Relaxed structures: Cs2GeSe4

One point defect at a time was put into Cs2GeSe4: Ge vacancy; Se-on-Ge antisite; Cs vacancy (site 2 of 2). The perfect cell has 28 atoms. Its lattice was held, and the atoms relaxed.

Cs2GeSe4 (P-1), relaxed in r2SCAN:
{"group": "P-1", "cell": {"a": 7.744, "b": 8.66, "c": 9.814, "alpha": 92.03, "beta": 113.24, "gamma": 116.56}, "sites": [["Cs", "2i", 0.1282, 0.4683, 0.7881], ["Cs", "2i", 0.2651, 0.1747, 0.3556], ["Ge", "2i", 0.4532, 0.1106, 0.7957], ["Se", "2i", 0.2015, 0.8628, 0.0348], ["Se", "2i", 0.2278, 0.8534, 0.602], ["Se", "2i", 0.304, 0.1373, 0.9651], ["Se", "2i", 0.4177, 0.6022, 0.2333]]}

Cs2GeSe4 (P-1), relaxed in PBEsol:
{"group": "P-1", "cell": {"a": 7.581, "b": 8.516, "c": 9.664, "alpha": 66.75, "beta": 66.91, "gamma": 63.57}, "sites": [["Cs", "2i", 0.0936, 0.1737, 0.6392], ["Cs", "2i", 0.3422, 0.5296, 0.7861], ["Ge", "2i", 0.3429, 0.1118, 0.2023], ["Se", "2i", 0.1595, 0.1412, 0.0324], ["Se", "2i", 0.1835, 0.4068, 0.2259], ["Se", "2i", 0.3332, 0.8587, 0.9676], ["Se", "2i", 0.375, 0.8488, 0.4011]]}

A neutral Ge vacancy in Cs2GeSe4 (P-1), 28-atom cell, relaxed in r2SCAN:
27
Lattice="-7.7462 -3.8721 0.0153 -2.3414 3.8721 -8.7081 5.4048 -7.7441 -8.7234" pbc="T T T"
Se -1.041 -3.977 -15.237
Cs 2.481 -3.807 -14.349
Se -4.823 -3.858 -13.858
Se -2.208 -7.723 -12.262
Cs -1.815 -3.836 -11.711
Se 1.884 -3.817 -10.753
Se -3.566 -7.265 -10.455
Cs -6.445 -3.808 -10.5
Cs 1.24 -7.614 -10.379
Ge -3.653 0.051 -10.414
Se -3.467 -9.31 -9.034
Se -3.457 -1.875 -8.939
Se -3.443 1.978 -8.934
Se -1.263 -9.55 -8.383
Se -1.37 -5.764 -8.367
Se -1.169 -1.864 -8.335
Se -1.152 1.971 -8.33
Ge -0.985 -7.53 -6.911
Ge -0.98 0.047 -6.857
Cs 1.635 -3.992 -6.82
Cs -5.916 0.047 -6.841
Se -6.431 -3.856 -6.597
Cs -2.842 -3.902 -5.574
Se -2.518 0.054 -5.169
Se 0.238 -3.827 -3.384
Cs -7.21 -3.856 -3.013
Se -3.601 -3.791 -1.95

A neutral Ge vacancy in Cs2GeSe4 (P-1), 28-atom cell, relaxed in PBEsol:
27
Lattice="-7.6264 -3.7905 -0.0243 -2.3495 3.7905 -8.5734 5.2769 -7.581 -8.549" pbc="T T T"
Se -1.058 -3.857 -15.06
Cs 2.404 -3.755 -13.997
Se -4.835 -3.792 -13.612
Se -2.153 -7.5 -12.09
Cs -1.813 -3.691 -11.587
Se 1.792 -3.761 -10.442
Cs -6.415 -3.75 -10.354
Se -3.501 -7.021 -10.265
Cs 1.144 -7.459 -10.226
Ge -3.654 0.071 -10.243
Se -3.509 -9.089 -8.924
Se -3.479 -1.872 -8.797
Se -3.455 1.998 -8.769
Se -1.303 -9.444 -8.265
Se -1.478 -5.685 -8.321
Se -1.179 -1.891 -8.218
Se -1.151 1.961 -8.201
Ge -1.015 -7.43 -6.829
Ge -1.004 0.026 -6.755
Cs 1.582 -3.902 -6.699
Cs -5.841 0.055 -6.734
Se -6.324 -3.778 -6.566
Cs -2.817 -3.839 -5.459
Se -2.543 0.026 -5.06
Se 0.245 -3.712 -3.356
Cs -7.14 -3.742 -3.038
Se -3.605 -3.718 -1.877

A neutral Se-on-Ge antisite in Cs2GeSe4 (P-1), 28-atom cell, relaxed in r2SCAN:
28
Lattice="-7.7462 -3.8721 0.0153 -2.3414 3.8721 -8.7081 5.4048 -7.7441 -8.7234" pbc="T T T"
Se -1.065 -3.881 -15.4
Cs 2.484 -3.92 -14.329
Se -4.896 -3.876 -13.914
Se -2.261 -7.735 -12.3
Cs -1.841 -3.833 -11.822
Se 1.89 -3.867 -10.749
Cs 1.276 -7.759 -10.568
Cs -6.475 -3.854 -10.554
Ge -3.675 -0.004 -10.526
Se -3.556 -7.741 -10.351
Se -3.508 -1.907 -9.06
Se -3.521 1.899 -9.061
Se 4.312 -6.187 -8.85
Se -3.409 -5.427 -8.841
Se -1.186 -9.692 -8.355
Se -1.164 -5.804 -8.35
Se -1.224 -1.916 -8.435
Se -1.238 1.925 -8.438
Ge -1.034 0.008 -6.966
Ge -1.028 -7.753 -6.904
Cs 1.854 -3.866 -6.898
Cs -5.97 -0.01 -6.933
Se -6.488 -3.869 -6.704
Cs -2.855 -3.829 -5.591
Se -2.567 0.004 -5.267
Se 0.21 -3.875 -3.509
Cs -7.24 -3.907 -3.105
Se -3.637 -3.869 -2.06

A neutral Se-on-Ge antisite in Cs2GeSe4 (P-1), 28-atom cell, relaxed in PBEsol:
28
Lattice="-7.6264 -3.7905 -0.0243 -2.3495 3.7905 -8.5734 5.2769 -7.581 -8.549" pbc="T T T"
Se -1.069 -3.781 -15.237
Cs 2.411 -3.824 -14.006
Se -4.914 -3.79 -13.69
Se -2.251 -7.576 -12.096
Cs -1.897 -3.759 -11.686
Se 1.753 -3.789 -10.464
Cs 1.168 -7.596 -10.421
Cs -6.455 -3.773 -10.438
Ge -3.672 -0.004 -10.344
Se -3.558 -7.584 -10.132
Se -3.521 -1.926 -8.905
Se -3.536 1.914 -8.902
Se 4.161 -6.09 -8.657
Se -3.441 -5.286 -8.708
Se -1.174 -5.631 -8.251
Se -1.219 -1.926 -8.327
Se -1.235 1.939 -8.324
Se -1.193 -9.537 -8.248
Ge -1.043 0.008 -6.878
Ge -1.037 -7.587 -6.825
Cs -5.892 -0.008 -6.82
Se -6.363 -3.802 -6.7
Cs 1.791 -3.786 -6.743
Cs -2.814 -3.757 -5.472
Se -2.575 0.003 -5.17
Se 0.219 -3.793 -3.473
Cs -7.166 -3.819 -3.133
Se -3.637 -3.782 -1.98

A neutral Cs vacancy (site 2 of 2) in Cs2GeSe4 (P-1), 28-atom cell, relaxed in r2SCAN:
27
Lattice="-7.7462 -3.8721 0.0153 -2.3414 3.8721 -8.7081 5.4048 -7.7441 -8.7234" pbc="T T T"
Se -1.053 -3.715 -15.41
Cs 2.589 -3.956 -14.329
Se -4.884 -3.85 -13.932
Se -2.172 -7.751 -12.15
Cs -1.812 -3.908 -11.826
Se 1.745 -3.902 -10.712
Cs 1.269 -7.786 -10.587
Cs -6.453 -3.829 -10.564
Ge -3.723 0.002 -10.553
Ge -3.708 -7.754 -10.49
Se -3.525 -5.833 -8.976
Se -3.52 -1.861 -8.975
Se -3.475 -9.634 -8.926
Se -3.495 1.815 -8.917
Se -1.232 -1.866 -8.488
Se -1.19 -9.666 -8.377
Se -1.236 -5.841 -8.437
Se -1.21 1.893 -8.438
Ge -0.989 -7.726 -6.89
Ge -0.943 -0.011 -6.879
Cs 1.746 -3.87 -6.842
Se -6.413 -4.017 -6.733
Cs -2.879 -3.776 -5.672
Se -2.435 -0.012 -5.185
Se 0.209 -3.865 -3.476
Cs -7.178 -3.842 -3.074
Se -3.647 -3.857 -2.149

A neutral Cs vacancy (site 2 of 2) in Cs2GeSe4 (P-1), 28-atom cell, relaxed in PBEsol:
27
Lattice="-7.6264 -3.7905 -0.0243 -2.3495 3.7905 -8.5734 5.2769 -7.581 -8.549" pbc="T T T"
Se -1.055 -3.629 -15.229
Cs 2.498 -3.867 -14.03
Se -4.897 -3.783 -13.7
Se -2.171 -7.58 -11.983
Cs -1.857 -3.816 -11.677
Se 1.613 -3.817 -10.459
Cs 1.179 -7.621 -10.428
Cs -6.43 -3.75 -10.444
Ge -3.743 -0.007 -10.363
Ge -3.709 -7.581 -10.316
Se -3.492 -9.474 -8.771
Se -3.53 -5.654 -8.814
Se -3.537 -1.879 -8.804
Se -3.526 1.815 -8.742
Se -1.23 -1.864 -8.373
Se -1.193 -9.528 -8.272
Se -1.224 -5.682 -8.324
Se -1.225 1.917 -8.328
Ge -0.993 -7.579 -6.799
Ge -0.95 0.003 -6.788
Se -6.29 -3.941 -6.731
Cs 1.7 -3.783 -6.695
Cs -2.835 -3.698 -5.545
Se -2.439 -0.001 -5.083
Se 0.203 -3.786 -3.425
Cs -7.1 -3.767 -3.102
Se -3.669 -3.781 -2.074
